Crystal record: LaCu2BiO2Te2 (Cmm2)

This crystal was derived from LaCu2BiO2Te2 (P4mm) by rearranging the La and Bi atoms into a pattern of space group Cmm2.

How was it computed?
r2SCAN: meta-GGA DFT (VASP), gave the structure
HSE06: hybrid DFT (VASP), at the r2SCAN geometry
PBEsol: plane-wave DFT (VASP), relaxed for itself

Computing times, on virtual CPUs of a shared Intel Xeon server
Method | k-points | One run
r2SCAN (VASP) | 5×5×3 | 43 min on 16 CPUs
PBEsol (VASP) | 5×5×3 | 4.8 min on 12 CPUs
HSE06 (VASP) | 3×3×2 | 48 min on 16 CPUs
One run is the wall time to compute the 24-atom cell from scratch, at fixed geometry with those k-points, plus any analysis of its bands, orbitals and charges, which differs between methods.

Spin-orbit coupling is left out of the properties listed below, though the crystal holds Bi and Te.

Where are the atoms?
data_LaCu2BiO2Te2
_symmetry_space_group_name_H-M 'Cmm2'
_symmetry_Int_Tables_number 35
_cell_length_a 5.802
_cell_length_b 17.437
_cell_length_c 9.504
_cell_angle_alpha 90
_cell_angle_beta 90
_cell_angle_gamma 90
loop_
_atom_site_label
_atom_site_fract_x
_atom_site_fract_y
_atom_site_fract_z
O1 0.25 0.25 0.1231
O2 0.2434 0.083 0.1311
Cu1 0.25 0.25 0.6306
Cu2 0.262 0.0846 0.6277
Te1 0 0.3312 0.45
Te2 0 0 0.4602
Te3 0 0.1656 0.802
Te4 0 0.5 0.807
La1 0 0.335 0.9945
Bi1 0 0 0.0134
Bi2 0 0.168 0.2468
La2 0 0.5 0.267

What does the calculation predict?
Band gap (eV): r2SCAN gives 0.79, HSE06 gives 1.26, PBEsol gives 0.62
Formation energy (eV/atom): r2SCAN gives −1.366, PBEsol gives −1.262
Volume per atom (Å³): r2SCAN gives 20.03, PBEsol gives 19.34
Harmonic-mean electron mass (m_e): r2SCAN gives 0.325, PBEsol gives 0.320

In r2SCAN the gap is direct in this ordered cell; the valence edge is mainly Cu d and Te p.

What is known of its stability?
At 0 K, the machine-learned potential SevenNet-0 finds it unstable against strain.